Crystal record: Hf2ZrTiN4Br4 (Fmm2)

This crystal was built from HfZrN2Br2 (Pmm2; itself made from ZrNBr by substitution) by replacing 50% of the Zr by Ti in an ordered pattern.

Method
The geometry is from PBE+D3(BJ) (VASP, 520 eV cutoff) under symmetry constraints. Single-point runs followed with the hybrid r2SCANh (VASP). Values from the machine-learned potential MACE-MPA-0+D3(BJ) follow a separate relaxation.

Computing times, on virtual CPUs of a shared server
Method | k-points | One run
PBE+D3(BJ) (VASP) | 5×5×5 | 7 min on 1 CPU
r2SCAN+rVV10 (VASP) | 5×5×5 | 6.4 min on 4 CPUs
r2SCANh (VASP) | 3×3×3 | 4.5 min on 16 CPUs
MACE-MPA-0+D3(BJ) | n/a | under 1 s on 1 CPU
One run is the wall time to compute the 12-atom cell from scratch, at fixed geometry with those k-points, plus any analysis of its bands, orbitals and charges, which differs between methods.

The formation energy's elemental references include the Br2 molecule.

Structure
data_Hf2ZrTiN4Br4
_symmetry_space_group_name_H-M 'Fmm2'
_symmetry_Int_Tables_number 42
_cell_length_a 7.037
_cell_length_b 8.119
_cell_length_c 17.131
_cell_angle_alpha 90
_cell_angle_beta 90
_cell_angle_gamma 90
loop_
_atom_site_label
_atom_site_fract_x
_atom_site_fract_y
_atom_site_fract_z
N1 0.2564 0 0.2332
N2 0 0.2536 0.2699
Br1 0.2628 0 0.418
Br2 0 0.2498 0.0795
Ti1 0 0 0.7933
Zr1 0 0 0.3044
Hf1 0.25 0.25 0.2007

Properties
Property | Method and value
Band gap (eV) | PBE+D3(BJ) gives 1.39, r2SCANh gives 2.44
Formation energy (eV/atom) | PBE+D3(BJ) gives −1.734, MACE-MPA-0+D3(BJ) gives −1.781
Volume per atom (Å³) | PBE+D3(BJ) gives 20.39, MACE-MPA-0+D3(BJ) gives 20.23
Mean static permittivity | PBE+D3(BJ) gives 23.9
Bulk modulus (GPa) | PBE+D3(BJ) gives 42, MACE-MPA-0+D3(BJ) gives 44
Mean electronic permittivity | PBE+D3(BJ) gives 6.28

In PBE+D3(BJ) the gap is direct in this ordered cell; the valence edge is mainly N p; the conduction edge is mainly Ti d and Hf d.

Stability
At 0 K, PBE+D3(BJ) finds no imaginary vibration at the zone centre.